Relaxed structures: TaNO

In TaNO, a fraction x of the Ta atoms was replaced by Nb. Every composition used one cell of 12 atoms with 4 of these sites, and the atoms and the lattice relaxed.

Ta3NbN4O4 (Cm), relaxed in PBEsol (VASP):
{"group": "Cm", "cell": {"a": 13.038, "b": 3.863, "c": 6.702, "beta": 107.63}, "sites": [["N", "2a", 0.0541, 0.5, 0.8625], ["N", "2a", 0.2406, 0, 0.8542], ["N", "2a", 0.2591, 0.5, 0.1479], ["N", "2a", 0.446, 0, 0.1386], ["Nb", "2a", 0.3989, 0, 0.7925], ["O", "2a", 0.1346, 0, 0.2089], ["O", "2a", 0.1411, 0.5, 0.5063], ["O", "2a", 0.3586, 0, 0.4946], ["O", "2a", 0.3635, 0.5, 0.7917], ["Ta", "2a", 0.1023, 0.5, 0.2052], ["Ta", "2a", 0.1911, 0.5, 0.8048], ["Ta", "2a", 0.3102, 0, 0.1928]]}

TaNb3N4O4 (Cm), relaxed in PBEsol (VASP):
{"group": "Cm", "cell": {"a": 13.022, "b": 3.852, "c": 6.718, "beta": 107.74}, "sites": [["N", "2a", 0.0533, 0.5, 0.8614], ["N", "2a", 0.2407, 0, 0.8533], ["N", "2a", 0.2589, 0.5, 0.1459], ["N", "2a", 0.4463, 0, 0.1385], ["Nb", "2a", 0.1032, 0.5, 0.21], ["Nb", "2a", 0.312, 0, 0.1927], ["Nb", "2a", 0.3983, 0, 0.7903], ["O", "2a", 0.1339, 0, 0.2082], ["O", "2a", 0.141, 0.5, 0.5068], ["O", "2a", 0.3581, 0, 0.493], ["O", "2a", 0.3639, 0.5, 0.7916], ["Ta", "2a", 0.1904, 0.5, 0.8081]]}

NbNO (C2/m), relaxed in PBEsol (VASP):
{"group": "C2/m", "cell": {"a": 13.022, "b": 3.848, "c": 6.725, "beta": 107.82}, "sites": [["N", "4i", 0.0533, 0.5, 0.8614], ["N", "4i", 0.2413, 0, 0.8536], ["Nb", "4i", 0.104, 0.5, 0.212], ["Nb", "4i", 0.1875, 0.5, 0.809], ["O", "4i", 0.1337, 0, 0.2081], ["O", "4i", 0.142, 0.5, 0.5077]]}
